Tetragonal UPdBi2 from first principles

This crystal was modelled from UPdSb2 (P4/nmm) by replacing Sb by Bi.

Method
We optimised the atoms and lattice with plane-wave PBEsol in our DFT code, keeping the symmetry. We then ran the hybrid HSE06 (our DFT code) on the result.

Computing times, on virtual CPUs of a shared AMD EPYC server
Method | k-points | One run
PBEsol (our DFT code) | 7×7×2 | 89 s on 4 CPUs
r2SCAN (VASP) | 7×7×2 | not given
mBEEF (VASP) | 7×7×2 | not given
HSE06 (our DFT code) | 7×7×2 | 8.8 min on 16 CPUs
HSE12s (our DFT code) | 7×7×2 | 7.1 min on 16 CPUs
One run is the wall time to compute the 16-atom cell from scratch, at fixed geometry with those k-points, plus any analysis of its bands, orbitals and charges, which differs between methods.

Several 5f metals to which DFT gives moments, such as δ-Pu and UAl2, really have no magnetic order. Spin-orbit coupling is strong in a 5f shell, and a method leaves it out unless its name or settings say otherwise. Spin-orbit coupling splits 5f bands by about 1 eV, so the gaps, masses and densities of states of a method without it are rough. PBEsol: Without a Hubbard U, the 5f levels lie too near the Fermi level, and PBEsol's volumes for magnetic 5f compounds are typically 4 to 5% below the measured ones. HSE06: A partly filled 5f shell can settle in one of several states, which need not be the lowest, nor the same in every cell. HSE06 tends to make a metal's bands too wide and its moments too large, so a GGA is often nearer to measurement. The density of states is a broadened average over interpolated bands, and can be 20% or more from the value at the Fermi level itself. Bulk UPdBi2 was computed with one antiparallel order, which can lower its symmetry. At its relaxed geometry under PBEsol, the parallel order ends about 40 meV per magnetic atom higher, and no other order was tried.

Structure
The crystal is tetragonal, P4/nmm (No. 129, origin choice 1), with a = 4.530 Å, c = 9.301 Å. Its sites are Pd 2b (0, 0, 1/2); Bi 2c (0, 1/2, 0.314), 2a (0, 0, 0); U 2c (1/2, 0, 0.275).

Properties
Property | Method and value
Formation energy (eV/atom) | PBEsol gives −0.153
Volume per atom (Å³) | PBEsol gives 23.86
Density of states within 0.4 eV of E_F (states/eV per atom) | PBEsol gives 1.91, HSE06 gives 0.45

It has no band gap in PBEsol, and the states at the Fermi level are mainly U f. It has none in HSE06 or HSE12s either. r2SCAN in the program VASP disagrees on the formation energy, giving −0.424 eV/atom.

Stability
At 0 K, the machine-learned potential PET-OMat-S finds no imaginary vibration in a supercell of 64 atoms.